Trigonal TaNb3W2C3 from first principles

The starting structure is that of Nb2C (P-3m1), with 1/6 of the Nb replaced by Ta and 1/3 of the Nb replaced by W in one ordered arrangement.

How was it computed?
We optimised the atoms and lattice with plane-wave r2SCAN in our DFT code, keeping the symmetry. For comparison we relaxed it with PBEsol (our DFT code).

Computing times, on virtual CPUs of a shared Intel Xeon server
Method | k-points | One run
r2SCAN (our DFT code) | 13×13×3 | 2.5 min on 1 CPU
PBEsol (our DFT code) | 13×13×3 | 98 s on 1 CPU
OFR2 (VASP) | 13×13×3 | not given
r2SCAN+rVV10+SOC (our DFT code) | 13×13×3 | 4 min on 16 CPUs
HSE06 (our DFT code) | 12×12×3 | 2.1 min on 8 CPUs
One run is the wall time to compute the 9-atom cell from scratch, at fixed geometry with those k-points, plus any analysis of its bands, orbitals and charges, which differs between methods.

The formation energy's elemental references include diamond-cubic C. The resistivity is only the part that phonons cause in a perfect, ordered crystal, by the Boltzmann equation with harmonic phonons and no thermal expansion. In tests, half of 74 compounds measured 1.1 to 2 times r2SCAN's value, or 1.2 to 2.1 times PBEsol's, in part from their defects. A quarter measured more, carbides often several times as much, and a few about a third less than was computed. Spin-orbit coupling is left out, and can matter with Ta or W: in tests with Ta, W, Re, Ir and Pt, leaving it out put the resistivity 4 to 36% low. The mean over directions is the inverse of the mean conductivity, and is near a polycrystal's value.

Where are the atoms?
The crystal is trigonal (P3m1). Its primitive cell in fractional coordinates:
a, b, c = 3.106, 3.106, 14.5 Å; α, β, γ = 90°, 90°, 120°
C 0 0 0.0049
C 0 0 0.3311
C 0 0 0.6599
Nb 0.3333 0.6667 0.4178
Nb 0.6667 0.3333 0.9178
Nb 0.3333 0.6667 0.746
Ta 0.3333 0.6667 0.0901
W 0.6667 0.3333 0.2519
W 0.6667 0.3333 0.5805

What is known of its stability?
At 0 K, r2SCAN finds no imaginary vibration in a supercell of 450 atoms.

What does the calculation predict?
Property | Method and value
Formation energy (eV/atom) | r2SCAN gives −0.464, PBEsol gives −0.441
Volume per atom (Å³) | r2SCAN gives 13.46, PBEsol gives 13.24
Resistivity from phonons at 300 K (mean over directions), in μΩ cm | r2SCAN gives 22.0, PBEsol gives 19.9
Bulk modulus (GPa) | PBEsol gives 271

It has no band gap in r2SCAN, and the states at the Fermi level are mainly Nb d and W d. It has none in HSE06 either.